Computed properties of BaInBO3F2 (P-62c)

BaInBO3F2 was built from BaAlBO3F2 (P-62c) by replacing Al by In.

How was it computed?
We optimised the atoms and lattice with plane-wave PBEsol, keeping the symmetry. We then ran the hybrid PBEsol0 on the result. For comparison we relaxed it with the machine-learned potential SevenNet-0 and r2SCAN.

Computing times, on virtual CPUs of a shared Intel Xeon (Granite Rapids) server
Method | k-points | One run
PBEsol | 6×6×3 | 25 s on 1 CPU
r2SCAN | 6×6×3 | 38 s on 1 CPU
PBEsol0 | 3×3×2 | 1.8 min on 1 CPU
SevenNet-0 | n/a | under 1 s on 1 CPU
One run is the wall time to compute the 16-atom cell from scratch, at fixed geometry with those k-points, plus any analysis of its bands, orbitals and charges, which differs between methods.

The PBEsol0 k-mesh misses a band edge, which was reached by a step of 0.16 eV along the PBEsol bands.

Where are the atoms?
The crystal is hexagonal, P-62c (No. 190), with a = 5.005 Å, c = 9.679 Å. Its sites are B 2d (2/3, 1/3, 1/4); O 6h (0.3644, 0.0963, 1/4); F 4f (1/3, 2/3, 0.032); In 2c (1/3, 2/3, 1/4); Ba 2a (0, 0, 0). In has 2 F at 2.11 and 3 O at 2.08 Å; B has 3 O at 1.38 Å.

What is known of its stability?
At 0 K, PBEsol finds no imaginary vibration at the zone centre.

What does the calculation predict?
Property | Method and value
Band gap (eV) | PBEsol gives 3.74, PBEsol0 gives 6.20, r2SCAN gives 4.41
Formation energy (eV/atom) | PBEsol gives −2.708, SevenNet-0 gives −2.688, r2SCAN gives −2.933
Volume per atom (Å³) | PBEsol gives 13.12, SevenNet-0 gives 14.06, r2SCAN gives 13.32
Bulk modulus (GPa) | PBEsol gives 68, SevenNet-0 gives 57, r2SCAN gives 71
Harmonic-mean electron mass (m_e) | PBEsol gives 0.494, r2SCAN gives 0.510
Shear modulus (GPa) | PBEsol gives 31, SevenNet-0 gives 22, r2SCAN gives 33

In PBEsol the gap is indirect; the valence edge is mainly O p; the conduction edge is mainly Ba s and In s.